Relaxed structures: NbPCl

In NbPCl, every Cl atom was replaced by F, Br or I. Each began in the structure of NbPCl, and the atoms and the lattice relaxed within its symmetry.

NbPCl (P-6m2), unstable to distortion according to a learned potential, relaxed in PBE+D3(BJ) (GPAW):
{"group": "P-6m2", "cell": {"a": 3.164, "c": 12.366}, "sites": [["Cl", "2i", "2/3", "1/3", 0.1401], ["Nb", "1c", "1/3", "2/3", 0], ["Nb", "1d", "1/3", "2/3", 0.5], ["P", "2g", 0, 0, 0.3594]]}

NbPBr (P-6m2), relaxed in PBE+D3(BJ) (GPAW):
{"group": "P-6m2", "cell": {"a": 3.322, "c": 12.042}, "sites": [["Br", "2i", "2/3", "1/3", 0.1518], ["Nb", "1c", "1/3", "2/3", 0], ["Nb", "1d", "1/3", "2/3", 0.5], ["P", "2g", 0, 0, 0.3669]]}

NbPI (P-6m2), unstable to distortion according to a learned potential, relaxed in PBE+D3(BJ) (GPAW):
{"group": "P-6m2", "cell": {"a": 3.547, "c": 11.82}, "sites": [["I", "2i", "2/3", "1/3", 0.1632], ["Nb", "1c", "1/3", "2/3", 0], ["Nb", "1d", "1/3", "2/3", 0.5], ["P", "2g", 0, 0, 0.3785]]}

NbPBr (P-6m2), held on the lattice of NbPCl, relaxed in PBE+D3(BJ) (GPAW):
{"group": "P-6m2", "cell": {"a": 3.164, "c": 12.363}, "sites": [["Br", "2i", "2/3", "1/3", 0.1517], ["Nb", "1c", "1/3", "2/3", 0], ["Nb", "1d", "1/3", "2/3", 0.5], ["P", "2g", 0, 0, 0.3621]]}
